Crystal record: Al2TeS (Fmmm)

This crystal was built from In2TeS (Fmmm; itself made from InTe by substitution) by replacing In by Al.

Method
Structure relaxed by r2SCAN in the program VASP. Relaxed separately: PBEsol (VASP) and the machine-learned potential PET-MAD-S 1.6.

Computing times, on virtual CPUs of a shared Intel Xeon server
Method | k-points | One run
r2SCAN (VASP) | 7×7×7 | not given
r2SCAN (GPAW) | 7×7×7 | 14 min on 4 CPUs
PBEsol (VASP) | 7×7×7 | not given
PET-MAD-S 1.6 | n/a | under 1 s on 1 CPU
One run is the wall time to compute the 8-atom cell from scratch, at fixed geometry with those k-points, plus any analysis of its bands, orbitals and charges, which differs between methods.

A machine-learned potential finds that this structure, once disturbed, distorts and gains at least 91 meV per atom. The formation energy's elemental references include the S8 molecule. The density of states is a broadened average over interpolated bands, and can be 20% or more from the value at the Fermi level itself.

Properties
Formation energy (eV/atom): r2SCAN gives −0.381, PBEsol gives −0.330, PET-MAD-S 1.6 gives −0.403
Volume per atom (Å³): r2SCAN gives 25.73, PBEsol gives 23.57, PET-MAD-S 1.6 gives 25.15
Density of states at E_F (states/eV per atom): r2SCAN gives 0.10, PBEsol gives 0.12

It has no band gap in r2SCAN, and the states at the Fermi level are mainly Te p and Al s.

Stability
At 0 K, PET-MAD-S 1.6 finds it unstable, with imaginary vibration at the zone centre (down to 110i cm⁻¹).

Structure
The crystal is orthorhombic (Fmmm). Its primitive cell in JSON:
{"lattice_angstrom": [[0.0, 5.8671, 5.6049], [3.1301, 0.0, 5.6049], [3.1301, 5.8671, 0.0]], "species": ["S", "S", "Al", "Al", "Al", "Al", "Te", "Te"], "fractional": [[0.1559, 0.1559, 0.8441], [0.8441, 0.8441, 0.1559], [0.25, 0.25, 0.25], [0.75, 0.75, 0.75], [0.7734, 0.2266, 0.2266], [0.2266, 0.7734, 0.7734], [0.6705, 0.3295, 0.6705], [0.3295, 0.6705, 0.3295]]}